Relaxed structures: YSc2Al2N5

Biaxial strain was applied to YSc2Al2N5 in the (0001) plane. Positive strain is tensile. The atoms and the rest of the lattice relaxed, so that the only stress is the imposed one.

YSc2Al2N5 (R3m), -1% biaxial strain in the (0001) plane, relaxed in PBEsol (VASP):
{"group": "R3m", "cell": {"a": 3.083, "c": 38.2}, "sites": [["Al", "3a", 0, 0, 0.4047], ["Al", "3a", 0, 0, 0.7986], ["N", "3a", 0, 0, 0.1018], ["N", "3a", 0, 0, 0.2982], ["N", "3a", 0, 0, 0.4947], ["N", "3a", 0, 0, 0.7091], ["N", "3a", 0, 0, 0.8965], ["Sc", "3a", 0, 0, 0.1955], ["Sc", "3a", 0, 0, 0.5973], ["Y", "3a", 0, 0, 0.0036]]}

YSc2Al2N5 (R3m), -2% biaxial strain in the (0001) plane, relaxed in PBEsol (VASP):
{"group": "R3m", "cell": {"a": 3.052, "c": 38.354}, "sites": [["Al", "3a", 0, 0, 0.2014], ["Al", "3a", 0, 0, 0.5953], ["N", "3a", 0, 0, 0.1035], ["N", "3a", 0, 0, 0.2907], ["N", "3a", 0, 0, 0.5054], ["N", "3a", 0, 0, 0.7018], ["N", "3a", 0, 0, 0.8982], ["Sc", "3a", 0, 0, 0.4027], ["Sc", "3a", 0, 0, 0.8046], ["Y", "3a", 0, 0, 0.9963]]}

YSc2Al2N5 (R3m), -3% biaxial strain in the (0001) plane, relaxed in PBEsol (VASP):
{"group": "R3m", "cell": {"a": 3.021, "c": 38.508}, "sites": [["Al", "3a", 0, 0, 0.2015], ["Al", "3a", 0, 0, 0.5952], ["N", "3a", 0, 0, 0.1036], ["N", "3a", 0, 0, 0.2906], ["N", "3a", 0, 0, 0.5056], ["N", "3a", 0, 0, 0.7019], ["N", "3a", 0, 0, 0.8982], ["Sc", "3a", 0, 0, 0.4027], ["Sc", "3a", 0, 0, 0.8046], ["Y", "3a", 0, 0, 0.9963]]}

YSc2Al2N5 (R3m), -3% biaxial strain in the (0001) plane, other dimensions held, relaxed in PBEsol (VASP):
{"group": "R3m", "cell": {"a": 3.021, "c": 38.046}, "sites": [["Al", "3a", 0, 0, 0.2015], ["Al", "3a", 0, 0, 0.5951], ["N", "3a", 0, 0, 0.1036], ["N", "3a", 0, 0, 0.2905], ["N", "3a", 0, 0, 0.5056], ["N", "3a", 0, 0, 0.7019], ["N", "3a", 0, 0, 0.8982], ["Sc", "3a", 0, 0, 0.4028], ["Sc", "3a", 0, 0, 0.8047], ["Y", "3a", 0, 0, 0.9962]]}
